Relaxed structures: SnHfGe2O7

One point defect at a time was put into SnHfGe2O7: Ge vacancy; F interstitial. The perfect cell has 33 atoms. Its lattice was held, and the atoms relaxed.

SnHfGe2O7 (C2), relaxed in HSE06:
{"group": "C2", "cell": {"a": 7.201, "b": 8.766, "c": 4.859, "beta": 100.81}, "sites": [["Ge", "4c", 0.2169, 0.6808, 0.4273], ["Hf", "2a", 0, 0.0004, 0], ["O", "2b", 0, 0.6133, 0.5], ["O", "4c", 0.1249, 0.194, 0.2524], ["O", "4c", 0.1821, 0.8474, 0.2275], ["O", "4c", 0.2031, 0.0344, 0.7635], ["Sn", "2a", 0, 0.3957, 0]]}

SnHfGe2O7 (C2), relaxed in PBEsol:
{"group": "C2", "cell": {"a": 7.18, "b": 8.694, "c": 4.861, "beta": 100.47}, "sites": [["Ge", "4c", 0.2192, 0.6814, 0.43], ["Hf", "2a", 0, 0.0002, 0], ["O", "2b", 0, 0.6096, 0.5], ["O", "4c", 0.1223, 0.1947, 0.2495], ["O", "4c", 0.1853, 0.849, 0.2255], ["O", "4c", 0.2031, 0.0304, 0.7606], ["Sn", "2a", 0, 0.4022, 0]]}

SnHfGe2O7 (C2), relaxed in r2SCAN+D3(BJ):
{"group": "C2", "cell": {"a": 7.171, "b": 8.585, "c": 4.858, "beta": 100.25}, "sites": [["Ge", "4c", 0.2207, 0.681, 0.4333], ["Hf", "2a", 0, 0.9985, 0], ["O", "2b", 0, 0.6139, 0.5], ["O", "4c", 0.125, 0.1972, 0.2452], ["O", "4c", 0.1896, 0.8474, 0.223], ["O", "4c", 0.1962, 0.0281, 0.7478], ["Sn", "2a", 0, 0.403, 0]]}

A neutral Ge vacancy in SnHfGe2O7 (C2), 33-atom cell, relaxed in HSE06:
32
Lattice="4.5033 4.3828 -4.7806 4.5033 -4.3828 -4.7806 -6.2988 0 -4.7613" pbc="T T T"
O 0.281 -1.2 -10.573
O 3.402 0.451 -10.607
O 1.029 1.997 -10.607
Sn -1.624 -1.007 -9.595
Hf 1.712 0.078 -9.561
Hf 8.885 0.066 -9.452
Sn 4.728 -1.223 -9.217
O 2.711 -1.305 -8.767
O -0.384 0.256 -8.525
O -0.652 2.982 -8.362
O 7.337 0.509 -8.269
O -1.065 -2.567 -8.214
O 2.231 1.665 -8.093
O 5.123 2.362 -7.865
O 1.245 -4.106 -7.393
Ge -0.912 1.512 -7.38
O -2.59 1.448 -7.07
Ge 3.634 1.813 -6.952
Ge 0.001 -3.015 -6.877
Ge -4.325 1.557 -6.595
O 3.957 0.288 -6.214
O 0.734 -1.657 -6.091
O 4.476 -2.705 -5.898
O 0.117 1.405 -5.946
O 3.485 3.088 -5.795
O -4.371 0.167 -5.468
Hf 0.557 -0.316 -4.676
O -1.31 -0.466 -4.508
Sn -3.175 -0.911 -4.199
O 2.847 -1.037 -3.874
O 1.203 1.233 -3.397
Ge 2.396 -2.354 -2.781

A neutral Ge vacancy in SnHfGe2O7 (C2), 33-atom cell, relaxed in PBEsol:
32
Lattice="4.4773 4.3472 -4.7767 4.4773 -4.3472 -4.7767 -6.2927 0 -4.7859" pbc="T T T"
O 0.269 -1.168 -10.591
O 3.38 0.432 -10.6
O 1.014 1.965 -10.617
Sn -1.645 -0.981 -9.612
Hf 1.689 0.061 -9.552
Hf 8.815 0.047 -9.436
Sn 4.722 -1.172 -9.216
O 2.69 -1.321 -8.754
O -0.372 0.257 -8.531
O -0.705 2.984 -8.365
O 7.252 0.478 -8.273
O -1.13 -2.548 -8.219
O 2.177 1.638 -8.108
O 5.076 2.374 -7.873
O 1.259 -4.066 -7.398
Ge -0.916 1.505 -7.363
O -2.597 1.347 -7.054
Ge 3.585 1.801 -6.962
Ge -0.014 -2.984 -6.898
Ge -4.35 1.547 -6.618
O 3.908 0.247 -6.264
O 0.746 -1.618 -6.13
O 4.45 -2.691 -5.91
O 0.155 1.418 -5.948
O 3.406 3.058 -5.776
O -4.407 0.14 -5.493
Hf 0.578 -0.305 -4.69
O -1.292 -0.455 -4.523
Sn -3.171 -0.902 -4.227
O 2.794 -1.003 -3.894
O 1.208 1.262 -3.429
Ge 2.383 -2.331 -2.772

A neutral Ge vacancy in SnHfGe2O7 (C2), 33-atom cell, relaxed in r2SCAN:
32
Lattice="4.4825 4.3322 -4.7755 4.4825 -4.3322 -4.7755 -6.3047 0 -4.7892" pbc="T T T"
O 0.247 -1.168 -10.597
O 3.372 0.438 -10.62
O 0.991 1.962 -10.615
Sn -1.656 -0.983 -9.602
Hf 1.685 0.053 -9.564
Hf 8.829 0.054 -9.437
Sn 4.716 -1.182 -9.208
O 2.686 -1.339 -8.783
O -0.389 0.251 -8.522
O -0.687 2.964 -8.376
O -1.089 -2.535 -8.231
O 7.291 0.484 -8.242
O 2.191 1.633 -8.107
O 5.074 2.345 -7.859
O 1.25 -4.061 -7.411
Ge -0.918 1.506 -7.372
O -2.6 1.407 -7.08
Ge 3.58 1.791 -6.954
Ge -0.008 -2.98 -6.9
Ge -4.343 1.546 -6.631
O 3.896 0.266 -6.215
O 0.756 -1.629 -6.122
O 0.136 1.423 -5.95
O 4.433 -2.674 -5.897
O 3.416 3.051 -5.784
O -4.397 0.154 -5.511
Hf 0.569 -0.31 -4.692
O -1.305 -0.461 -4.558
Sn -3.178 -0.9 -4.239
O 2.811 -1.01 -3.862
O 1.197 1.25 -3.412
Ge 2.367 -2.328 -2.76

A neutral Ge vacancy in SnHfGe2O7 (C2), 33-atom cell, relaxed in r2SCAN+D3(BJ):
32
Lattice="4.463 4.2925 -4.7683 4.463 -4.2925 -4.7683 -6.2933 0 -4.797" pbc="T T T"
O 0.227 -1.151 -10.596
O 3.353 0.433 -10.614
O 0.969 1.937 -10.607
Sn -1.671 -0.969 -9.597
Hf 1.669 0.04 -9.556
Hf 8.782 0.047 -9.419
Sn 4.703 -1.145 -9.195
O 2.675 -1.348 -8.778
O -0.393 0.243 -8.511
O -0.696 2.943 -8.374
O -1.099 -2.513 -8.229
O 7.249 0.463 -8.216
O 2.165 1.615 -8.106
O 5.038 2.327 -7.846
O 1.252 -4.023 -7.415
Ge -0.913 1.496 -7.358
O -2.594 1.389 -7.072
Ge -0.009 -2.95 -6.904
Ge 3.541 1.774 -6.949
Ge -4.337 1.534 -6.643
O 3.862 0.251 -6.212
O 0.771 -1.607 -6.133
O 4.396 -2.651 -5.888
O 0.15 1.427 -5.947
O 3.368 3.018 -5.767
O -4.4 0.146 -5.528
Hf 0.573 -0.304 -4.692
O -1.301 -0.46 -4.587
Sn -3.171 -0.887 -4.256
O 2.788 -0.993 -3.848
O 1.195 1.259 -3.416
Ge 2.346 -2.309 -2.745

A neutral F interstitial in SnHfGe2O7 (C2), 33-atom cell, spin-polarized, relaxed in HSE06:
34
Lattice="4.5033 4.3828 -4.7806 4.5033 -4.3828 -4.7806 -6.2988 0 -4.7613" pbc="T T T"
O 0.432 -1.168 -10.861
O 1.307 1.494 -10.83
O 3.666 0.165 -10.576
Sn -1.645 -0.956 -9.684
Sn 5.295 -0.994 -9.49
Hf 1.835 -0.117 -9.501
F 1.603 -2.167 -9.037
O 7.111 0.256 -8.619
O -0.83 3.009 -8.471
O 0.199 0.311 -8.368
O 2.58 1.602 -8.388
O -1.151 -2.823 -8.278
O 3.525 -1.116 -8.303
Ge 2.989 -2.68 -7.568
Ge 6.563 1.482 -7.484
Ge -0.644 1.59 -7.5
O -2.261 1.043 -7.032
O 4.976 0.94 -6.934
O 1.462 -3.216 -6.806
Ge -0.257 -2.851 -6.774
Ge 3.31 1.514 -6.797
Ge -3.924 1.614 -6.8
O 3.93 -2.68 -6.043
O 0.244 1.75 -5.974
O 2.512 0.218 -5.929
O -4.642 0.298 -5.921
O 3.352 3.011 -5.913
O -0.387 -1.353 -5.818
Sn -2.503 -0.968 -4.821
Hf 0.902 -0.063 -4.737
O -0.847 0.356 -3.711
O 1.824 -1.414 -3.6
O 1.58 1.668 -3.631
Hf -0.027 -0.021 -0.071

A neutral F interstitial in SnHfGe2O7 (C2), 33-atom cell, spin-polarized, relaxed in PBEsol:
34
Lattice="4.4773 4.3472 -4.7767 4.4773 -4.3472 -4.7767 -6.2927 0 -4.7859" pbc="T T T"
O 0.437 -1.13 -10.892
O 1.321 1.509 -10.828
O 3.623 0.129 -10.621
Sn 5.354 -0.952 -9.558
Hf 1.84 -0.15 -9.509
F 1.572 -2.2 -9.062
O 7.058 0.255 -8.596
O -0.864 2.962 -8.524
O 0.182 0.258 -8.396
O 2.551 1.591 -8.406
O -1.194 -2.804 -8.317
O 3.487 -1.067 -8.32
Ge 2.965 -2.64 -7.574
Ge -0.65 1.552 -7.519
Ge 6.531 1.489 -7.436
O -2.264 0.965 -7.031
O 1.438 -3.212 -6.783
Ge -0.294 -2.82 -6.804
O 4.944 0.986 -6.802
Ge 3.239 1.521 -6.792
Ge -3.93 1.599 -6.831
O 3.923 -2.654 -6.046
O 0.276 1.713 -6.007
O 2.514 0.17 -5.919
O -4.636 0.253 -5.947
O 3.179 3.025 -5.869
O -0.42 -1.317 -5.842
Sn 4.609 -0.874 -4.939
Sn -2.556 -0.921 -4.843
Hf 0.871 -0.074 -4.745
O -0.85 0.335 -3.706
O 1.813 -1.391 -3.6
O 1.576 1.649 -3.648
Hf -0.031 -0.002 -0.064

A neutral F interstitial in SnHfGe2O7 (C2), 33-atom cell, spin-polarized, relaxed in r2SCAN:
34
Lattice="4.4825 4.3322 -4.7755 4.4825 -4.3322 -4.7755 -6.3047 0 -4.7892" pbc="T T T"
O 0.381 -1.152 -10.868
O 1.293 1.504 -10.829
O 3.616 0.138 -10.638
Sn -1.675 -0.904 -9.702
Sn 5.316 -0.956 -9.524
Hf 1.83 -0.14 -9.517
F 1.617 -2.194 -9.095
O 7.087 0.239 -8.571
O -0.883 2.938 -8.514
O 0.203 0.268 -8.358
O 2.58 1.587 -8.418
O -1.165 -2.781 -8.329
O 3.51 -1.073 -8.315
Ge 2.978 -2.628 -7.56
Ge -0.665 1.545 -7.504
Ge 6.539 1.478 -7.443
O -2.28 0.996 -7.02
O 4.95 0.972 -6.857
O 1.437 -3.126 -6.792
Ge -0.295 -2.802 -6.808
Ge 3.261 1.502 -6.806
Ge -3.948 1.585 -6.835
O 3.913 -2.629 -6.029
O -4.677 0.248 -5.987
O 2.479 0.179 -5.963
O 0.235 1.728 -5.986
O 3.221 2.996 -5.896
O -0.453 -1.315 -5.834
Sn -2.532 -0.931 -4.813
Hf 0.878 -0.074 -4.751
Hf 4.449 4.305 -4.848
O -0.838 0.336 -3.681
O 1.587 1.656 -3.653
O 1.818 -1.4 -3.614

A neutral F interstitial in SnHfGe2O7 (C2), 33-atom cell, spin-polarized, relaxed in r2SCAN+D3(BJ):
34
Lattice="4.463 4.2925 -4.7683 4.463 -4.2925 -4.7683 -6.2933 0 -4.797" pbc="T T T"
O 0.359 -1.139 -10.859
O 1.282 1.506 -10.818
O 3.588 0.121 -10.657
Sn -1.695 -0.869 -9.694
Sn 5.32 -0.933 -9.534
Hf 1.823 -0.152 -9.515
F 1.62 -2.204 -9.111
O 7.06 0.226 -8.537
O -0.898 2.892 -8.525
O 2.568 1.578 -8.422
O -1.168 -2.751 -8.342
O 3.494 -1.052 -8.31
O 0.203 0.24 -8.343
Ge 2.968 -2.596 -7.547
Ge -0.67 1.516 -7.498
Ge 6.515 1.472 -7.418
O -2.284 0.972 -7.01
O 1.423 -3.077 -6.781
Ge -0.312 -2.77 -6.815
O 4.925 0.998 -6.817
Ge 3.228 1.493 -6.806
Ge -3.952 1.566 -6.846
O 3.897 -2.594 -6.014
O -4.682 0.22 -6.013
O 2.462 0.158 -5.972
O 0.231 1.712 -5.984
O 3.142 2.979 -5.879
O -0.48 -1.293 -5.836
Sn -2.55 -0.904 -4.807
Hf 0.864 -0.08 -4.753
Hf 4.426 4.264 -4.84
O -0.831 0.319 -3.657
O 1.587 1.646 -3.659
O 1.829 -1.387 -3.622
